Relaxed structures: PbZn2SeTe2

In PbZn2SeTe2, every Pb atom was replaced by Mg or Sn. Each began in the structure of PbZn2SeTe2, and the atoms and the lattice relaxed within its symmetry.

MgZn2SeTe2 (Cm), relaxed in PBEsol:
{"group": "Cm", "cell": {"a": 15.78, "b": 4.267, "c": 10.171, "beta": 105.33}, "sites": [["Mg", "2a", 0.0964, 0, 0.2376], ["Mg", "2a", 0.2249, 0.5, 0.948], ["Se", "2a", 0.0061, 0.5, 0.146], ["Se", "2a", 0.1844, 0, 0.494], ["Te", "2a", 0.0678, 0.5, 0.7548], ["Te", "2a", 0.2337, 0, 0.1153], ["Te", "2a", 0.3528, 0.5, 0.8117], ["Te", "2a", 0.4062, 0.5, 0.4266], ["Zn", "2a", 0.0622, 0, 0.6049], ["Zn", "2a", 0.2743, 0.5, 0.5471], ["Zn", "2a", 0.3927, 0, 0.2713], ["Zn", "2a", 0.4485, 0, 0.8929]]}

SnZn2SeTe2 (Cm), unstable to distortion according to a learned potential, relaxed in PBEsol:
{"group": "Cm", "cell": {"a": 15.54, "b": 4.29, "c": 10.578, "beta": 96.6}, "sites": [["Se", "2a", 0.0062, 0.5, 0.1048], ["Se", "2a", 0.2065, 0, 0.5079], ["Sn", "2a", 0.0933, 0, 0.2522], ["Sn", "2a", 0.187, 0.5, 0.9643], ["Te", "2a", 0.0518, 0.5, 0.7243], ["Te", "2a", 0.2569, 0, 0.1403], ["Te", "2a", 0.3381, 0.5, 0.8168], ["Te", "2a", 0.4198, 0.5, 0.4261], ["Zn", "2a", 0.0663, 0, 0.5908], ["Zn", "2a", 0.2831, 0.5, 0.5675], ["Zn", "2a", 0.4095, 0, 0.2781], ["Zn", "2a", 0.4315, 0, 0.8769]]}
